Relaxed structures: Hf3Ti5Si8

One point defect at a time was put into Hf3Ti5Si8: Ti vacancy (site 4 of 5); Ti-on-Hf antisite (site 1 of 3); Ti interstitial. The perfect cell has 32 atoms. Its lattice was held, and the atoms relaxed.

Hf3Ti5Si8 (Pm), relaxed in r2SCAN:
{"group": "Pm", "cell": {"a": 6.663, "b": 3.685, "c": 10.162, "beta": 90.16}, "sites": [["Hf", "1a", 0.1739, 0, 0.5672], ["Hf", "1a", 0.6771, 0, 0.1839], ["Hf", "1b", 0.8287, 0.5, 0.4358], ["Si", "1a", 0.0391, 0, 0.8278], ["Si", "1a", 0.058, 0, 0.3148], ["Si", "1a", 0.5372, 0, 0.4306], ["Si", "1a", 0.5398, 0, 0.9237], ["Si", "1b", 0.4475, 0.5, 0.0666], ["Si", "1b", 0.4626, 0.5, 0.5761], ["Si", "1b", 0.9469, 0.5, 0.6879], ["Si", "1b", 0.9699, 0.5, 0.1725], ["Ti", "1a", 0.1789, 0, 0.0616], ["Ti", "1a", 0.6748, 0, 0.6878], ["Ti", "1b", 0.3183, 0.5, 0.8144], ["Ti", "1b", 0.3291, 0.5, 0.3124], ["Ti", "1b", 0.8184, 0.5, 0.9369]]}

Hf3Ti5Si8 (Pm), relaxed in PBEsol:
{"group": "Pm", "cell": {"a": 6.615, "b": 3.672, "c": 10.112, "beta": 90.19}, "sites": [["Hf", "1a", 0.829, 0, 0.4353], ["Hf", "1b", 0.1736, 0.5, 0.5677], ["Hf", "1b", 0.6775, 0.5, 0.1836], ["Si", "1a", 0.4471, 0, 0.0673], ["Si", "1a", 0.4626, 0, 0.5771], ["Si", "1a", 0.9462, 0, 0.6874], ["Si", "1a", 0.9701, 0, 0.1715], ["Si", "1b", 0.039, 0.5, 0.8288], ["Si", "1b", 0.059, 0.5, 0.3153], ["Si", "1b", 0.5371, 0.5, 0.4299], ["Si", "1b", 0.5397, 0.5, 0.9228], ["Ti", "1a", 0.3178, 0, 0.8147], ["Ti", "1a", 0.3296, 0, 0.3125], ["Ti", "1a", 0.8179, 0, 0.9366], ["Ti", "1b", 0.1791, 0.5, 0.0619], ["Ti", "1b", 0.6747, 0.5, 0.6875]]}

A neutral Ti vacancy (site 4 of 5) in Hf3Ti5Si8 (Pm), 32-atom cell, relaxed in r2SCAN:
31
Lattice="0 -7.3705 0 6.6631 -3.6853 -0.0095 -0.0145 3.6853 10.1622" pbc="T T T"
Ti 1.246 -7.371 0.626
Ti 1.201 -3.685 0.627
Si 3.08 -5.517 0.77
Si 3.08 -1.853 0.77
Si 6.41 -9.217 1.74
Si 6.41 -5.524 1.74
Ti 4.549 -7.371 1.862
Ti 4.526 -3.685 1.904
Ti 2.151 -5.529 3.164
Si 0.35 -3.685 3.177
Ti 2.151 -1.841 3.164
Si 0.351 0 3.175
Si 3.584 -7.371 4.282
Si 3.541 -3.685 4.34
Hf 5.491 -5.513 4.376
Hf 5.491 -1.858 4.376
Hf 1.154 -3.685 5.722
Hf 1.119 0 5.74
Si 3.134 -5.582 5.809
Si 3.134 -1.788 5.809
Si 6.183 -5.588 6.972
Ti 4.464 -3.685 6.97
Si 6.183 -1.783 6.972
Hf 2.134 -5.528 8.293
Hf 2.134 -1.843 8.293
Si 0.188 0 8.342
Si 0.164 -3.685 8.424
Ti 5.474 -5.499 9.548
Si 3.674 -3.685 9.459
Ti 5.474 -1.871 9.548
Si 3.695 0 9.469

A neutral Ti vacancy (site 4 of 5) in Hf3Ti5Si8 (Pm), 32-atom cell, relaxed in PBEsol:
31
Lattice="0 -7.3446 0 6.615 -3.6723 -0.0112 -0.017 3.6723 10.1122" pbc="T T T"
Ti 1.24 -7.345 0.629
Ti 1.196 -3.672 0.623
Si 3.06 -5.492 0.77
Si 3.06 -1.852 0.77
Si 6.367 -9.184 1.721
Si 6.367 -5.505 1.721
Ti 4.52 -7.345 1.849
Ti 4.5 -3.672 1.888
Ti 2.141 -5.51 3.151
Si 0.356 -3.672 3.167
Ti 2.141 -1.835 3.151
Si 0.357 0 3.165
Si 3.557 -7.345 4.248
Hf 5.454 -5.493 4.344
Si 3.514 -3.672 4.314
Hf 5.454 -1.852 4.344
Hf 1.147 -3.672 5.704
Hf 1.102 0 5.72
Si 3.12 -5.572 5.795
Si 3.12 -1.773 5.795
Si 6.111 -5.579 6.928
Ti 4.424 -3.672 6.936
Si 6.111 -1.766 6.928
Hf 2.105 -5.506 8.256
Hf 2.105 -1.838 8.256
Si 0.175 0 8.305
Si 0.155 -3.672 8.398
Si 3.644 -3.672 9.407
Si 3.679 0 9.388
Ti 5.43 -5.478 9.499
Ti 5.43 -1.866 9.499

A neutral Ti-on-Hf antisite (site 1 of 3) in Hf3Ti5Si8 (Pm), 32-atom cell, relaxed in r2SCAN:
32
Lattice="0 -7.3705 0 6.6631 -3.6853 -0.0095 -0.0145 3.6853 10.1622" pbc="T T T"
Ti 1.197 -7.375 0.647
Ti 1.197 -3.68 0.647
Si 3.053 -5.528 0.774
Si 3.062 -1.843 0.772
Si 6.397 -9.213 1.754
Si 6.382 -5.528 1.764
Ti 4.536 -7.368 1.881
Ti 4.536 -3.688 1.881
Ti 2.149 -5.528 3.177
Si 0.32 -3.66 3.193
Ti 2.173 -1.843 3.177
Si 0.32 -0.026 3.193
Si 3.616 -7.345 4.302
Si 3.616 -3.711 4.302
Ti 5.495 -5.528 4.385
Hf 5.503 -1.843 4.396
Hf 1.142 -3.684 5.725
Hf 1.142 -0.002 5.725
Si 3.104 -5.528 5.775
Si 3.085 -1.843 5.767
Si 6.251 -5.528 6.906
Ti 4.464 -3.681 6.98
Si 6.274 -1.843 6.953
Ti 4.464 -0.004 6.98
Hf 2.14 -5.528 8.286
Hf 2.141 -1.843 8.279
Si 0.187 -3.678 8.401
Si 0.187 -0.007 8.401
Ti 5.457 -5.528 9.528
Si 3.664 -3.683 9.482
Ti 5.459 -1.843 9.532
Si 3.664 -0.002 9.482

A neutral Ti-on-Hf antisite (site 1 of 3) in Hf3Ti5Si8 (Pm), 32-atom cell, relaxed in PBEsol:
32
Lattice="0 -7.3446 0 6.615 -3.6723 -0.0112 -0.017 3.6723 10.1122" pbc="T T T"
Ti 1.191 -7.35 0.646
Ti 1.191 -3.667 0.646
Si 3.03 -5.508 0.778
Si 3.039 -1.836 0.776
Si 6.351 -9.181 1.734
Si 6.336 -5.508 1.744
Ti 4.506 -7.342 1.867
Ti 4.506 -3.675 1.867
Ti 2.132 -5.508 3.164
Si 0.32 -3.645 3.183
Ti 2.157 -1.836 3.165
Si 0.32 -0.027 3.183
Si 3.59 -7.318 4.27
Si 3.59 -3.699 4.27
Ti 5.456 -5.508 4.357
Hf 5.465 -1.836 4.369
Hf 1.131 -3.671 5.702
Si 3.062 -1.836 5.743
Hf 1.131 -0.001 5.702
Si 3.082 -5.508 5.753
Si 6.198 -5.508 6.861
Ti 4.427 -3.667 6.943
Si 6.222 -1.836 6.912
Ti 4.427 -0.005 6.943
Hf 2.12 -5.508 8.248
Hf 2.121 -1.836 8.24
Si 0.182 -3.665 8.369
Si 0.182 -0.008 8.369
Si 3.638 -3.67 9.427
Si 3.638 -0.002 9.427
Ti 5.413 -5.508 9.477
Ti 5.416 -1.836 9.481
